Relaxed structures: GeGa2Sb2Te7

One point defect at a time was put into GeGa2Sb2Te7: Sb vacancy (site 2 of 2); Te-on-Sb antisite (site 2 of 2); Te vacancy (site 1 of 7). The perfect cell has 36 atoms. Its lattice was held, and the atoms relaxed.

A neutral Sb vacancy (site 2 of 2) in GeGa2Sb2Te7 (P3m1), 36-atom cell, relaxed in r2SCAN+rVV10:
{"group": "P31m", "cell": {"a": 7.187, "c": 23.579}, "sites": [["Ga", "1a", 0, 0, 0.1563], ["Ga", "2b", "1/3", "2/3", 0.1582], ["Ga", "3c", 0, 0.3623, 0.6068], ["Ge", "3c", 0, 0.663, 0.0087], ["Sb", "2b", "1/3", "2/3", 0.3857], ["Sb", "3c", 0, 0.3311, 0.8517], ["Te", "1a", 0, 0, 0.5801], ["Te", "1a", 0, 0, 0.9346], ["Te", "2b", "1/3", "2/3", 0.6653], ["Te", "2b", "1/3", "2/3", 0.9378], ["Te", "3c", 0, 0.3168, 0.3266], ["Te", "3c", 0, 0.3374, 0.0783], ["Te", "3c", 0, 0.5253, 0.5096], ["Te", "3c", 0, 0.6716, 0.213], ["Te", "3c", 0, 0.6758, 0.7778]]}

A neutral Sb vacancy (site 2 of 2) in GeGa2Sb2Te7 (P3m1), 36-atom cell, relaxed in rVV10:
{"group": "P31m", "cell": {"a": 7.392, "c": 23.409}, "sites": [["Ga", "1a", 0, 0, 0.1625], ["Ga", "2b", "1/3", "2/3", 0.1628], ["Ga", "3c", 0, 0.3598, 0.6052], ["Ge", "3c", 0, 0.6636, 0.0091], ["Sb", "2b", "1/3", "2/3", 0.3893], ["Sb", "3c", 0, 0.3329, 0.8477], ["Te", "1a", 0, 0, 0.5735], ["Te", "1a", 0, 0, 0.9319], ["Te", "2b", "1/3", "2/3", 0.6652], ["Te", "2b", "1/3", "2/3", 0.9352], ["Te", "3c", 0, 0.3128, 0.3285], ["Te", "3c", 0, 0.3372, 0.08], ["Te", "3c", 0, 0.5396, 0.5072], ["Te", "3c", 0, 0.6714, 0.2198], ["Te", "3c", 0, 0.6778, 0.7725]]}

A neutral Te-on-Sb antisite (site 2 of 2) in GeGa2Sb2Te7 (P3m1), 36-atom cell, relaxed in r2SCAN+rVV10:
{"group": "P31m", "cell": {"a": 7.187, "c": 23.579}, "sites": [["Ga", "1a", 0, 0, 0.1586], ["Ga", "2b", "1/3", "2/3", 0.1578], ["Ga", "3c", 0, 0.3309, 0.5833], ["Ge", "3c", 0, 0.6665, 0.0072], ["Sb", "2b", "1/3", "2/3", 0.4165], ["Sb", "3c", 0, 0.3336, 0.8469], ["Te", "1a", 0, 0, 0.4221], ["Te", "1a", 0, 0, 0.6408], ["Te", "1a", 0, 0, 0.9346], ["Te", "2b", "1/3", "2/3", 0.64], ["Te", "2b", "1/3", "2/3", 0.9344], ["Te", "3c", 0, 0.3332, 0.0782], ["Te", "3c", 0, 0.3357, 0.3419], ["Te", "3c", 0, 0.6647, 0.2155], ["Te", "3c", 0, 0.6665, 0.7726], ["Te", "3c", 0, 0.6676, 0.5031]]}

A neutral Te-on-Sb antisite (site 2 of 2) in GeGa2Sb2Te7 (P3m1), 36-atom cell, relaxed in rVV10:
{"group": "P31m", "cell": {"a": 7.392, "c": 23.409}, "sites": [["Ga", "1a", 0, 0, 0.1643], ["Ga", "2b", "1/3", "2/3", 0.1634], ["Ga", "3c", 0, 0.3339, 0.5869], ["Ge", "3c", 0, 0.6668, 0.0075], ["Sb", "2b", "1/3", "2/3", 0.4156], ["Sb", "3c", 0, 0.3337, 0.8421], ["Te", "1a", 0, 0, 0.4171], ["Te", "1a", 0, 0, 0.6449], ["Te", "1a", 0, 0, 0.9307], ["Te", "2b", "1/3", "2/3", 0.6456], ["Te", "2b", "1/3", "2/3", 0.9307], ["Te", "3c", 0, 0.3332, 0.0793], ["Te", "3c", 0, 0.3356, 0.3374], ["Te", "3c", 0, 0.6629, 0.2233], ["Te", "3c", 0, 0.6653, 0.5015], ["Te", "3c", 0, 0.667, 0.7661]]}

A neutral Te vacancy (site 1 of 7) in GeGa2Sb2Te7 (P3m1), 36-atom cell, relaxed in r2SCAN+rVV10:
{"group": "P31m", "cell": {"a": 7.187, "c": 23.579}, "sites": [["Ga", "1a", 0, 0, 0.1674], ["Ga", "2b", "1/3", "2/3", 0.1615], ["Ga", "3c", 0, 0.3288, 0.5834], ["Ge", "3c", 0, 0.662, 0.0072], ["Sb", "1a", 0, 0, 0.4211], ["Sb", "2b", "1/3", "2/3", 0.4197], ["Sb", "3c", 0, 0.3316, 0.8454], ["Te", "1a", 0, 0, 0.644], ["Te", "2b", "1/3", "2/3", 0.6395], ["Te", "2b", "1/3", "2/3", 0.9261], ["Te", "3c", 0, 0.3343, 0.3454], ["Te", "3c", 0, 0.3458, 0.0723], ["Te", "3c", 0, 0.6442, 0.7702], ["Te", "3c", 0, 0.6644, 0.2184], ["Te", "3c", 0, 0.6703, 0.5054]]}

A neutral Te vacancy (site 1 of 7) in GeGa2Sb2Te7 (P3m1), 36-atom cell, relaxed in rVV10:
{"group": "P31m", "cell": {"a": 7.392, "c": 23.409}, "sites": [["Ga", "1a", 0, 0, 0.1694], ["Ga", "2b", "1/3", "2/3", 0.1671], ["Ga", "3c", 0, 0.3276, 0.5867], ["Ge", "3c", 0, 0.6598, 0.0068], ["Sb", "1a", 0, 0, 0.4199], ["Sb", "2b", "1/3", "2/3", 0.4182], ["Sb", "3c", 0, 0.3358, 0.8398], ["Te", "1a", 0, 0, 0.6496], ["Te", "2b", "1/3", "2/3", 0.6446], ["Te", "2b", "1/3", "2/3", 0.9232], ["Te", "3c", 0, 0.3346, 0.3423], ["Te", "3c", 0, 0.343, 0.0728], ["Te", "3c", 0, 0.6513, 0.7634], ["Te", "3c", 0, 0.6669, 0.2246], ["Te", "3c", 0, 0.6707, 0.5051]]}
